Relaxed structures: TiCo2

In TiCo2, one Ti atom in 8 was replaced by Ca, Cr or Ga. All runs used one cell of 24 atoms, in which the atoms and the lattice relaxed.

TiCo2 (Fd-3m), relaxed in BEEF-vdW (VASP):
{"group": "Fd-3m", "origin": 2, "cell": {"a": 6.649}, "sites": [["Co", "16d", 0, 0, 0.5], ["Ti", "8a", 0.125, 0.125, 0.125]]}

Ca substituting for Ti in TiCo2 (Fd-3m), 1 in 8, relaxed in r2SCAN (our DFT code):
{"group": "P-43m", "cell": {"a": 6.637}, "sites": [["Ca", "1b", 0.5, 0.5, 0.5], ["Co", "4e", 0.1245, 0.1245, 0.1245], ["Co", "12i", 0.1136, 0.369, 0.369], ["Ti", "3d", 0, 0, 0.5], ["Ti", "4e", 0.2432, 0.2432, 0.7568]]}

Ca substituting for Ti in TiCo2 (Fd-3m), 1 in 8, relaxed in PBEsol (our DFT code):
{"group": "P-43m", "cell": {"a": 6.608}, "sites": [["Ca", "1b", 0.5, 0.5, 0.5], ["Co", "4e", 0.1244, 0.1244, 0.1244], ["Co", "12i", 0.1143, 0.3692, 0.3692], ["Ti", "3d", 0, 0, 0.5], ["Ti", "4e", 0.2437, 0.2437, 0.7563]]}

Ca substituting for Ti in TiCo2 (Fd-3m), 1 in 8, relaxed in BEEF-vdW (VASP):
{"group": "P-43m", "cell": {"a": 6.711}, "sites": [["Ca", "1b", 0.5, 0.5, 0.5], ["Co", "4e", 0.1243, 0.1243, 0.1243], ["Co", "12i", 0.1139, 0.369, 0.369], ["Ti", "3d", 0, 0, 0.5], ["Ti", "4e", 0.2427, 0.2427, 0.7573]]}

Ca substituting for Ti in TiCo2 (Fd-3m), 1 in 8, relaxed in HSE06 (our DFT code):
{"group": "P-43m", "cell": {"a": 6.614}, "sites": [["Ca", "1b", 0.5, 0.5, 0.5], ["Co", "4e", 0.1254, 0.1254, 0.1254], ["Co", "12i", 0.1105, 0.368, 0.368], ["Ti", "3d", 0, 0, 0.5], ["Ti", "4e", 0.2394, 0.2394, 0.7606]]}

Cr substituting for Ti in TiCo2 (Fd-3m), 1 in 8, spin-polarized, relaxed in r2SCAN (our DFT code):
{"group": "P-43m", "cell": {"a": 6.677}, "sites": [["Co", "4e", 0.1244, 0.1244, 0.1244], ["Co", "12i", 0.1241, 0.3739, 0.3739], ["Cr", "1b", 0.5, 0.5, 0.5], ["Ti", "3d", 0, 0, 0.5], ["Ti", "4e", 0.2582, 0.2582, 0.7418]]}

Cr substituting for Ti in TiCo2 (Fd-3m), 1 in 8, spin-polarized, relaxed in PBEsol (our DFT code):
{"group": "P-43m", "cell": {"a": 6.538}, "sites": [["Co", "4e", 0.1243, 0.1243, 0.1243], ["Co", "12i", 0.1253, 0.3746, 0.3746], ["Cr", "1b", 0.5, 0.5, 0.5], ["Ti", "3d", 0, 0, 0.5], ["Ti", "4e", 0.2575, 0.2575, 0.7425]]}

Cr substituting for Ti in TiCo2 (Fd-3m), 1 in 8, spin-polarized, relaxed in BEEF-vdW (VASP) (doubtful):
{"group": "P-43m", "cell": {"a": 6.672}, "sites": [["Co", "4e", 0.1244, 0.1244, 0.1244], ["Co", "12i", 0.1232, 0.3734, 0.3734], ["Cr", "1b", 0.5, 0.5, 0.5], ["Ti", "3d", 0, 0, 0.5], ["Ti", "4e", 0.2583, 0.2583, 0.7417]]}

Cr substituting for Ti in TiCo2 (Fd-3m), 1 in 8, spin-polarized, relaxed in HSE06 (our DFT code):
{"group": "P-43m", "cell": {"a": 6.771}, "sites": [["Co", "4e", 0.1247, 0.1247, 0.1247], ["Co", "12i", 0.1245, 0.3746, 0.3746], ["Cr", "1b", 0.5, 0.5, 0.5], ["Ti", "3d", 0, 0, 0.5], ["Ti", "4e", 0.2574, 0.2574, 0.7426]]}

Ga substituting for Ti in TiCo2 (Fd-3m), 1 in 8, relaxed in r2SCAN (our DFT code):
{"group": "P-43m", "cell": {"a": 6.569}, "sites": [["Co", "4e", 0.1239, 0.1239, 0.1239], ["Co", "12i", 0.1248, 0.3736, 0.3736], ["Ga", "1b", 0.5, 0.5, 0.5], ["Ti", "3d", 0, 0, 0.5], ["Ti", "4e", 0.2549, 0.2549, 0.7451]]}

Ga substituting for Ti in TiCo2 (Fd-3m), 1 in 8, relaxed in PBEsol (our DFT code):
{"group": "P-43m", "cell": {"a": 6.545}, "sites": [["Co", "4e", 0.1241, 0.1241, 0.1241], ["Co", "12i", 0.1243, 0.3735, 0.3735], ["Ga", "1b", 0.5, 0.5, 0.5], ["Ti", "3d", 0, 0, 0.5], ["Ti", "4e", 0.2543, 0.2543, 0.7457]]}

Ga substituting for Ti in TiCo2 (Fd-3m), 1 in 8, relaxed in BEEF-vdW (VASP):
{"group": "P-43m", "cell": {"a": 6.644}, "sites": [["Co", "4e", 0.124, 0.124, 0.124], ["Co", "12i", 0.1239, 0.3733, 0.3733], ["Ga", "1b", 0.5, 0.5, 0.5], ["Ti", "3d", 0, 0, 0.5], ["Ti", "4e", 0.2545, 0.2545, 0.7455]]}

Ga substituting for Ti in TiCo2 (Fd-3m), 1 in 8, relaxed in HSE06 (our DFT code):
{"group": "P-43m", "cell": {"a": 6.538}, "sites": [["Co", "4e", 0.1238, 0.1238, 0.1238], ["Co", "12i", 0.1249, 0.3732, 0.3732], ["Ga", "1b", 0.5, 0.5, 0.5], ["Ti", "3d", 0, 0, 0.5], ["Ti", "4e", 0.2582, 0.2582, 0.7418]]}
